Relaxed structures: Ba2Au2Sn

Films of Ba2Au2Sn were cut with (010) or (100) faces. Each has the bulk's composition, and bare surfaces. Indices refer to the conventional cell of the ordered crystal (Immm). The in-plane lattice was held at the bulk's, and all atoms relaxed.

Ba2Au2Sn (Immm), relaxed in PBEsol:
{"group": "Immm", "cell": {"a": 4.764, "b": 6.415, "c": 9.516}, "sites": [["Au", "4g", 0, 0.2784, 0], ["Ba", "4i", 0, 0, 0.2965], ["Sn", "2b", 0, 0.5, 0.5]]}

The (010) surface of Ba2Au2Sn (Immm), 9.6 Å film, relaxed in r2SCAN:
15
Lattice="9.6003 0 0 0 4.8427 0 0 0 22.2602" pbc="T T F"
Au 0 0 6.541
Ba 2.109 2.421 7.617
Ba 7.491 2.421 7.617
Sn 4.8 0 8.153
Au 0 0 9.344
Au 4.8 2.421 9.599
Ba 2.802 0 11.13
Ba 6.798 0 11.13
Sn 0 2.421 11.13
Au 4.8 2.421 12.661
Au 0 0 12.916
Sn 4.8 0 14.107
Ba 2.109 2.421 14.643
Ba 7.491 2.421 14.643
Au 0 0 15.72

The (010) surface of Ba2Au2Sn (Immm), 9.6 Å film, relaxed in PBEsol:
15
Lattice="9.5163 0 0 0 4.7635 0 0 0 22.2602" pbc="T T F"
Au 0 0 6.633
Ba 2.066 2.382 7.697
Ba 7.45 2.382 7.697
Sn 4.758 0 8.179
Au 0 0 9.397
Au 4.758 2.382 9.657
Ba 2.784 0 11.13
Ba 6.732 0 11.13
Sn 0 2.382 11.13
Au 4.758 2.382 12.603
Au 0 0 12.863
Sn 4.758 0 14.082
Ba 2.066 2.382 14.564
Ba 7.45 2.382 14.564
Au 0 0 15.628

The (100) surface of Ba2Au2Sn (Immm), 9.5 Å film, relaxed in r2SCAN:
20
Lattice="6.5636 0 0 0 9.6003 0 0 0 20.1463" pbc="T T F"
Ba 3.282 2.101 6.31
Ba 3.282 7.499 6.31
Sn 0 0 6.481
Au 1.348 4.8 6.713
Au 5.215 4.8 6.713
Au 1.89 0 8.569
Au 4.673 0 8.569
Sn 3.282 4.8 8.806
Ba 0 2.789 8.985
Ba 0 6.811 8.985
Ba 3.282 2.011 11.161
Ba 3.282 7.59 11.161
Sn 0 0 11.34
Au 1.391 4.8 11.577
Au 5.172 4.8 11.577
Au 1.934 0 13.433
Au 4.63 0 13.433
Sn 3.282 4.8 13.665
Ba 0 2.699 13.836
Ba 0 6.902 13.836

The (100) surface of Ba2Au2Sn (Immm), 9.5 Å film, relaxed in PBEsol:
20
Lattice="6.4143 0 0 0 9.5163 0 0 0 20.1463" pbc="T T F"
Ba 3.207 2.065 6.427
Ba 3.207 7.452 6.427
Sn 0 0 6.559
Au 1.352 4.758 6.738
Au 5.063 4.758 6.738
Au 1.813 0 8.71
Au 4.601 0 8.71
Sn 3.207 4.758 8.927
Ba 0 2.795 8.957
Ba 0 6.721 8.957
Sn 0 0 11.219
Ba 3.207 1.963 11.189
Ba 3.207 7.553 11.189
Au 1.394 4.758 11.437
Au 5.02 4.758 11.437
Au 1.855 0 13.408
Au 4.559 0 13.408
Sn 3.207 4.758 13.587
Ba 0 2.693 13.719
Ba 0 6.823 13.719
